Crystal record: Co2Se3 (P21/m)

Co2Se3 was built from Ti2Se3 (P21/m) by replacing Ti by Co.

How was it computed?
The geometry is from r2SCAN (VASP, 500 eV cutoff) under symmetry constraints. Values from PBEsol (VASP) and the machine-learned potential MACE-MPA-0 follow a separate relaxation.

Computing times, on virtual CPUs of a shared AMD EPYC server
Method | k-points | One run
r2SCAN (VASP) | 5×9×4 | not given
PBEsol (VASP) | 5×9×4 | not given
HSE06 (VASP) | 3×5×2 | not given
MACE-MPA-0 | n/a | under 1 s on 1 CPU
PBEsol+DMFT (w2dynamics) | 10×6×4 | 21 min on 8 CPUs
One run is the wall time to compute the 10-atom cell from scratch, at fixed geometry with those k-points, plus any analysis of its bands, orbitals and charges, which differs between methods. DMFT's k-points and times are for primitive cells, which can have fewer atoms, and one run covers its bands and all the iterations of its loop.

The properties listed below are for a state with no moment on Co. The density of states is a broadened average over interpolated bands, and can be 20% or more from the value at the Fermi level itself.

Where are the atoms?
data_Co2Se3
_symmetry_space_group_name_H-M 'P21/m'
_symmetry_Int_Tables_number 11
_cell_length_a 6.134
_cell_length_b 3.495
_cell_length_c 8.287
_cell_angle_alpha 90
_cell_angle_beta 103.07
_cell_angle_gamma 90
loop_
_atom_site_label
_atom_site_fract_x
_atom_site_fract_y
_atom_site_fract_z
Co1 0.1413 0.75 0.1712
Co2 0.7291 0.25 0.4836
Se1 0.4781 0.25 0.6603
Se2 0.216 0.25 0.0028
Se3 0.0376 0.25 0.3467

What does the calculation predict?
Property | Method and value
Formation energy (eV/atom) | r2SCAN gives −0.317, PBEsol gives −0.355, MACE-MPA-0 gives −0.295
Volume per atom (Å³) | r2SCAN gives 17.30, PBEsol gives 16.23, MACE-MPA-0 gives 17.64
Bulk modulus (GPa) | MACE-MPA-0 gives 68
Density of states at E_F (states/eV per atom) | r2SCAN gives 0.36, PBEsol gives 0.69

It has no band gap in r2SCAN, and the states at the Fermi level are mainly Co d and Se p. Dynamical mean-field theory (PBEsol+DMFT in w2dynamics; U = 7.3 eV and J = 0.88 eV on Co d; a static U of 3 eV on Se p) describes the paramagnet at 600 K. Such results depend on U and J, and some true Mott insulators stay metals. The paramagnet is a Fermi liquid. It has a mass enhancement of 1.3 and no large unscreened d moment.

What is known of its stability?
At 0 K, MACE-MPA-0 finds no imaginary vibration in a supercell of 40 atoms.